Relaxed structures: LiOH

The crystal structure of LiOH was changed from Cmcm to R3m or P4/nmm. The composition was held, and the atoms and the lattice relaxed within each structure's symmetry.

LiOH (Cmcm), unstable to distortion according to a learned potential, relaxed in PBE+D3(BJ):
{"group": "Cmcm", "cell": {"a": 2.921, "b": 10.389, "c": 2.934}, "sites": [["H", "4c", 0, 0.0475, 0.25], ["Li", "4c", 0, 0.3268, 0.25], ["O", "4c", 0, 0.1406, 0.25]]}

LiOH (R3m), relaxed in PBE+D3(BJ):
{"group": "R3m", "cell": {"a": 3.387, "c": 6.765}, "sites": [["H", "3a", 0, 0, 0.563], ["Li", "3a", 0, 0, 0.1314], ["O", "3a", 0, 0, 0.4187]]}
